Relaxed structures: TlBC4N4

One point defect at a time was put into TlBC4N4: N-on-B antisite; N-on-C antisite; Ar interstitial. The perfect cell has 40 atoms. Its lattice was held, and the atoms relaxed.

TlBC4N4 (C2/c), relaxed in HSE06 (our DFT code):
{"group": "C2/c", "cell": {"a": 10.23, "b": 14.84, "c": 7.233, "beta": 135.0}, "sites": [["B", "4e", 0, 0.125, 0.25], ["C", "8f", 0.0989, 0.1856, 0.4995], ["C", "8f", 0.1507, 0.0643, 0.3019], ["N", "8f", 0.172, 0.2282, 0.6834], ["N", "8f", 0.238, 0.4781, 0.6597], ["Tl", "4e", 0, 0.3749, 0.75]]}

TlBC4N4 (started in C2/c), relaxed in PBEsol (our DFT code):
{"group": "I4_1/a", "origin": 2, "cell": {"a": 7.005, "c": 14.221}, "sites": [["B", "4b", 0, 0.25, 0.625], ["C", "16f", 0.1086, 0.4011, 0.6878], ["N", "16f", 0.1908, 0.014, 0.2681], ["Tl", "4a", 0, 0.25, 0.125]]}

TlBC4N4 (started in C2/c), relaxed in r2SCAN+SOC (our DFT code):
{"group": "I4_1/a", "origin": 2, "cell": {"a": 7.026, "c": 14.354}, "sites": [["B", "4a", 0, 0.25, 0.125], ["C", "16f", 0.1102, 0.3999, 0.1874], ["N", "16f", 0.1929, 0.0106, 0.769], ["Tl", "4b", 0, 0.25, 0.625]]}

TlBC4N4 (C2/c), relaxed in LDA (SIESTA):
{"group": "C2/c", "cell": {"a": 9.456, "b": 13.426, "c": 6.686, "beta": 135.0}, "sites": [["B", "4e", 0, 0.125, 0.25], ["C", "8f", 0.1236, 0.1914, 0.5249], ["C", "8f", 0.1512, 0.0585, 0.2776], ["N", "8f", 0.2198, 0.239, 0.7348], ["N", "8f", 0.2348, 0.489, 0.7045], ["Tl", "4e", 0, 0.375, 0.75]]}

A neutral N-on-B antisite in TlBC4N4 (C2/c), 40-atom cell, relaxed in HSE06 (our DFT code):
{"group": "C2", "cell": {"a": 10.23, "b": 14.84, "c": 10.23, "beta": 90.0}, "sites": [["B", "2b", 0, 0.9955, 0.5], ["B", "4c", 0.2457, 0.7511, 0.2542], ["C", "4c", 0.0137, 0.3814, 0.0659], ["C", "4c", 0.0251, 0.935, 0.6249], ["C", "4c", 0.1108, 0.5981, 0.9759], ["C", "4c", 0.1204, 0.6921, 0.284], ["C", "4c", 0.1255, 0.0557, 0.4757], ["C", "4c", 0.1311, 0.1891, 0.772], ["C", "4c", 0.2175, 0.8122, 0.1304], ["C", "4c", 0.2229, 0.313, 0.6236], ["N", "2a", 0, 0.5611, 0], ["N", "4c", 0.0275, 0.651, 0.3051], ["N", "4c", 0.0359, 0.3772, 0.1759], ["N", "4c", 0.0387, 0.1464, 0.7884], ["N", "4c", 0.044, 0.8924, 0.7168], ["N", "4c", 0.1978, 0.3573, 0.5348], ["N", "4c", 0.1979, 0.8572, 0.041], ["N", "4c", 0.217, 0.6229, 0.9536], ["N", "4c", 0.2192, 0.0968, 0.4584], ["Tl", "2a", 0, 0.0076, 0], ["Tl", "2b", 0, 0.5065, 0.5], ["Tl", "4c", 0.243, 0.7358, 0.7469]]}

A neutral N-on-B antisite in TlBC4N4 (C2/c), 40-atom cell, relaxed in PBEsol (our DFT code):
{"group": "C2", "cell": {"a": 9.907, "b": 14.221, "c": 9.907, "beta": 90.0}, "sites": [["B", "2b", 0, 0.9968, 0.5], ["B", "4c", 0.2454, 0.7508, 0.254], ["C", "4c", 0.0123, 0.382, 0.0682], ["C", "4c", 0.0217, 0.9336, 0.6293], ["C", "4c", 0.1155, 0.689, 0.2797], ["C", "4c", 0.1171, 0.5971, 0.9812], ["C", "4c", 0.1257, 0.1871, 0.7677], ["C", "4c", 0.1302, 0.0593, 0.4792], ["C", "4c", 0.2197, 0.8136, 0.1251], ["C", "4c", 0.2274, 0.3147, 0.6182], ["N", "2a", 0, 0.5609, 0], ["N", "4c", 0.0173, 0.6461, 0.2972], ["N", "4c", 0.0274, 0.1433, 0.7795], ["N", "4c", 0.0328, 0.3755, 0.1837], ["N", "4c", 0.0382, 0.8882, 0.7254], ["N", "4c", 0.2021, 0.8596, 0.0298], ["N", "4c", 0.2051, 0.3601, 0.5233], ["N", "4c", 0.2287, 0.1025, 0.465], ["N", "4c", 0.2301, 0.621, 0.9633], ["Tl", "2a", 0, 0.0101, 0], ["Tl", "2b", 0, 0.507, 0.5], ["Tl", "4c", 0.246, 0.7389, 0.7488]]}

A neutral N-on-B antisite in TlBC4N4 (C2/c), 40-atom cell, relaxed in r2SCAN (our DFT code):
{"group": "C2", "cell": {"a": 9.944, "b": 14.378, "c": 9.944, "beta": 90.0}, "sites": [["B", "2b", 0, 0.9978, 0.5], ["B", "4c", 0.2441, 0.7503, 0.2535], ["C", "4c", 0.0106, 0.3814, 0.0681], ["C", "4c", 0.0203, 0.9352, 0.6295], ["C", "4c", 0.1149, 0.6885, 0.2792], ["C", "4c", 0.1163, 0.5973, 0.9817], ["C", "4c", 0.1264, 0.1876, 0.767], ["C", "4c", 0.1301, 0.0598, 0.4805], ["C", "4c", 0.2188, 0.8117, 0.1237], ["C", "4c", 0.2303, 0.3143, 0.6193], ["N", "2a", 0, 0.5613, 0], ["N", "4c", 0.018, 0.646, 0.2967], ["N", "4c", 0.0279, 0.3774, 0.183], ["N", "4c", 0.0285, 0.1451, 0.7778], ["N", "4c", 0.0351, 0.8908, 0.725], ["N", "4c", 0.2022, 0.8559, 0.0282], ["N", "4c", 0.2097, 0.359, 0.5251], ["N", "4c", 0.2276, 0.1025, 0.4674], ["N", "4c", 0.2285, 0.6203, 0.9644], ["Tl", "2a", 0, 0.0096, 0], ["Tl", "2b", 0, 0.5049, 0.5], ["Tl", "4c", 0.2454, 0.74, 0.7491]]}

A neutral Ar interstitial in TlBC4N4 (C2/c), 40-atom cell, relaxed in HSE06 (our DFT code):
41
Lattice="3.6167 3.6167 -7.4201 3.6167 3.6167 7.4201 7.2334 -7.2334 0" pbc="T T T"
C 8.257 -0.721 -6.783
C 6.035 0.72 -6.77
N 9.091 -1.274 -6.217
N 5.202 1.262 -6.192
Ar 7.163 -0.008 -3.773
Tl 10.809 -0.09 -3.733
C 7.771 -2.875 -2.553
C 6.504 2.864 -2.581
N 8.263 -2.193 -1.771
N 6.003 2.178 -1.807
N 4.77 -1.66 -1.681
N 9.525 1.697 -1.712
N 11.908 -1.692 -1.478
N 2.367 1.68 -1.452
C 4.239 -2.497 -1.099
C 10.054 2.526 -1.117
C 11.424 -2.505 -0.826
C 2.86 2.497 -0.812
B 10.764 -3.619 0.084
Tl 7.141 0.009 0.09
Tl 14.38 -0.001 0.052
C 9.661 -2.942 0.995
C 4.647 2.943 0.984
N 8.858 -2.439 1.646
N 5.458 2.443 1.627
N 12.737 -1.257 2.249
N 5.35 -1.085 2.174
N 8.932 1.087 2.201
N 1.556 1.269 2.233
C 11.888 -0.819 2.889
C 4.585 -0.56 2.851
C 9.698 0.557 2.874
C 2.402 0.824 2.873
Tl 7.108 3.714 3.695
B 10.736 -0.213 3.789
B 3.549 0.208 3.771
C 9.974 -1.381 4.534
C 4.314 1.367 4.526
N 9.405 -2.218 5.08
N 4.886 2.197 5.077
B 7.146 0.008 7.195

A neutral Ar interstitial in TlBC4N4 (C2/c), 40-atom cell, relaxed in PBEsol (our DFT code):
41
Lattice="3.5027 3.5027 -7.1107 3.5027 3.5027 7.1107 7.0054 -7.0054 0" pbc="T T T"
C 7.993 -0.774 -6.42
C 5.842 0.77 -6.426
N 5.025 1.364 -5.853
N 8.808 -1.366 -5.84
Tl 10.427 -0.074 -3.57
Ar 6.91 0.004 -3.586
C 7.641 -2.723 -2.487
C 6.209 2.729 -2.468
N 8.211 -2.045 -1.737
N 5.644 2.053 -1.712
N 4.77 -1.622 -1.632
N 9.071 1.609 -1.626
N 11.676 -1.607 -1.454
N 2.173 1.614 -1.467
C 4.182 -2.439 -1.051
C 9.658 2.428 -1.048
C 11.135 -2.41 -0.813
C 2.71 2.415 -0.82
Tl 6.92 -0.006 0.037
Tl 13.924 0 0.028
B 10.422 -3.501 0.08
C 9.335 -2.785 0.975
C 4.498 2.786 0.982
N 8.533 -2.239 1.616
N 5.293 2.238 1.628
N 5.214 -1.186 2.015
N 8.625 1.185 2.006
N 12.33 -1.369 2.06
N 1.508 1.364 2.071
C 11.504 -0.86 2.699
C 4.452 -0.629 2.691
C 9.389 0.63 2.681
C 2.336 0.858 2.71
Tl 6.911 3.571 3.535
B 10.406 -0.164 3.595
B 3.437 0.167 3.606
C 9.596 -1.26 4.387
C 4.248 1.267 4.392
N 8.979 -2.051 4.973
N 4.865 2.06 4.976
B 6.919 -0.004 6.935

A neutral Ar interstitial in TlBC4N4 (C2/c), 40-atom cell, relaxed in r2SCAN (our DFT code):
41
Lattice="3.5159 3.5159 -7.1891 3.5159 3.5159 7.1891 7.0318 -7.0318 0" pbc="T T T"
C 8.008 -0.789 -6.488
C 5.885 0.79 -6.486
N 8.801 -1.385 -5.898
N 5.092 1.385 -5.895
Tl 10.437 -0.079 -3.608
Ar 6.948 -0.001 -3.606
Tl 3.457 0.08 -3.606
C 7.691 -2.75 -2.533
C 6.198 2.748 -2.538
N 8.271 -2.078 -1.796
N 5.617 2.076 -1.804
N 4.813 -1.656 -1.626
N 9.079 1.662 -1.629
N 11.723 -1.63 -1.443
N 2.167 1.627 -1.44
C 4.216 -2.457 -1.048
C 9.676 2.461 -1.05
C 11.181 -2.426 -0.807
C 2.71 2.424 -0.805
Tl 6.947 0.001 0.034
Tl 13.977 -0.001 0.008
B 10.462 -3.517 0.09
C 9.378 -2.789 0.988
C 4.517 2.788 0.986
N 8.581 -2.236 1.614
N 5.315 2.236 1.611
N 5.206 -1.203 2.049
N 12.357 -1.395 2.094
N 8.687 1.203 2.052
N 1.535 1.396 2.09
C 11.541 -0.885 2.731
C 4.454 -0.634 2.714
C 9.438 0.634 2.718
C 2.351 0.885 2.727
B 10.451 -0.175 3.633
B 3.44 0.174 3.629
C 9.628 -1.26 4.436
C 4.262 1.259 4.434
N 9.006 -2.035 5.024
N 4.884 2.032 5.023
B 6.946 0.001 7.018

A neutral Ar interstitial in TlBC4N4 (C2/c), 40-atom cell, relaxed in r2SCAN+SOC (our DFT code):
41
Lattice="3.5129 3.5129 -7.1772 3.5129 3.5129 7.1772 7.0259 -7.0259 0" pbc="T T T"
C 8.001 -0.792 -6.476
C 5.879 0.789 -6.476
N 8.795 -1.389 -5.887
N 5.086 1.388 -5.887
Tl 10.431 -0.078 -3.598
Ar 6.94 0 -3.601
Tl 3.45 0.079 -3.597
C 7.685 -2.746 -2.528
C 6.195 2.747 -2.53
N 8.263 -2.074 -1.79
N 5.614 2.075 -1.794
N 4.809 -1.657 -1.628
N 9.071 1.655 -1.629
N 11.712 -1.624 -1.442
N 2.167 1.625 -1.441
C 4.212 -2.458 -1.049
C 9.667 2.455 -1.049
C 11.17 -2.42 -0.806
C 2.709 2.422 -0.805
Tl 6.94 -0.001 0.038
Tl 13.967 0 0.012
B 10.453 -3.512 0.091
C 9.367 -2.786 0.988
C 4.514 2.788 0.988
N 8.569 -2.235 1.614
N 5.312 2.236 1.613
N 5.202 -1.199 2.041
N 8.679 1.199 2.04
N 12.351 -1.395 2.088
N 1.531 1.396 2.086
C 11.534 -0.884 2.724
C 4.451 -0.632 2.708
C 9.431 0.633 2.708
C 2.348 0.885 2.723
B 10.443 -0.174 3.624
B 3.438 0.175 3.624
C 9.62 -1.26 4.427
C 4.26 1.26 4.428
N 8.998 -2.035 5.014
N 4.883 2.035 5.015
B 6.94 -0.001 7.007
